Relaxed structures: HfTaC2

The amount of Sc in HfTaC2 was varied, by putting it in place of one Ta atom in cells of 28 and 16 atoms. In each cell the atoms and the lattice relaxed.

Sc substituting for Ta in HfTaC2 (R-3m), 14.3% Sc, relaxed in PBEsol (Quantum ESPRESSO):
{"group": "R-3", "cell": {"a": 8.461, "c": 15.709}, "sites": [["C", "6c", 0, 0, 0.2468], ["C", "18f", 0.0472, 0.2378, 0.9136], ["C", "18f", 0.0491, 0.2436, 0.419], ["Hf", "3a", 0, 0, 0], ["Hf", "18f", 0.0495, 0.2376, 0.6657], ["Sc", "3b", 0, 0, 0.5], ["Ta", "18f", 0.0479, 0.2391, 0.1671]]}

Sc substituting for Ta in HfTaC2 (R-3m), 25% Sc, relaxed in PBEsol (Quantum ESPRESSO):
{"group": "R-3m", "cell": {"a": 6.411, "c": 15.71}, "sites": [["C", "6c", 0, 0, 0.2469], ["C", "18h", 0.0058, 0.5029, 0.7523], ["Hf", "3a", 0, 0, 0], ["Hf", "9e", 0, 0.5, 0], ["Sc", "3b", 0, 0, 0.5], ["Ta", "9d", 0, 0.5, 0.5]]}
